Zn3In2Se6 (R3)

The starting structure is a calculated one, made by putting other elements into a structure from the Materials Project or the Crystallography Open Database and relaxing it with the learned potential PET-OMat.

The geometry is from PBEsol (our DFT code, 420 eV cutoff) under symmetry constraints. Single-point runs followed with G0W0@HSE06 (VASP) and LDA+U (VASP; U = 7.5 eV on Zn d).

Computing times, on virtual CPUs of a shared AMD EPYC server
Method | k-points | One run
PBEsol (our DFT code) | 5×5×5 | 77 s on 1 CPU
LDA+U (VASP) | 5×5×5 | not given
r2SCAN (our DFT code) | 5×5×5 | 64 s on 1 CPU
HSE06 (our DFT code) | 3×3×3 | 92 s on 2 CPUs
DD-RSH-CAM (our DFT code) | 3×3×3 | 76 s on 2 CPUs
G0W0@HSE06 (VASP) | 2×2×2 | not given
evGW0@r2SCAN (VASP) | 2×2×2 | not given
One run is the wall time to compute the 11-atom cell from scratch, at fixed geometry with those k-points, plus any analysis of its bands, orbitals and charges, which differs between methods. One run of DD-RSH-CAM (our DFT code) leaves out the run for its permittivity.

The G0W0@HSE06 gap is rough, as its basis and k-mesh aren't fully converged.

The crystal is trigonal, R3 (No. 146, hexagonal axes), with a = 6.933 Å, c = 19.790 Å. Its sites are Zn 9b (0.0015, 0.3136, 0.0003); Se 3a (0, 0, 0.2962), 3a (0, 0, 0.6281), 3a (0, 0, 0.9496), 9b (0.3741, 0.0413, 0.1230); In 3a (0, 0, 0.1631), 3a (0, 0, 0.4960). Zn has 4 Se at 2.39 to 2.51 Å; In has 4 Se at 2.59 to 2.63 Å.

At 0 K, PBEsol finds no imaginary vibration at the zone centre.

Band gap (eV): PBEsol gives 0.85, G0W0@HSE06 gives 2.24, LDA+U gives 0.86
Formation energy (eV/atom): PBEsol gives −0.585
Volume per atom (Å³): PBEsol gives 24.96
Bulk modulus (GPa): PBEsol gives 43
Harmonic-mean electron mass (m_e): LDA+U gives 0.097
Harmonic-mean hole mass (m_e): LDA+U gives 0.32

In PBEsol the gap is direct; the valence edge is mainly Se p. The self-consistent evGW0@r2SCAN in the program VASP gives a band gap of 2.13 eV. r2SCAN in our DFT code disagrees on the formation energy, giving −0.770 eV/atom.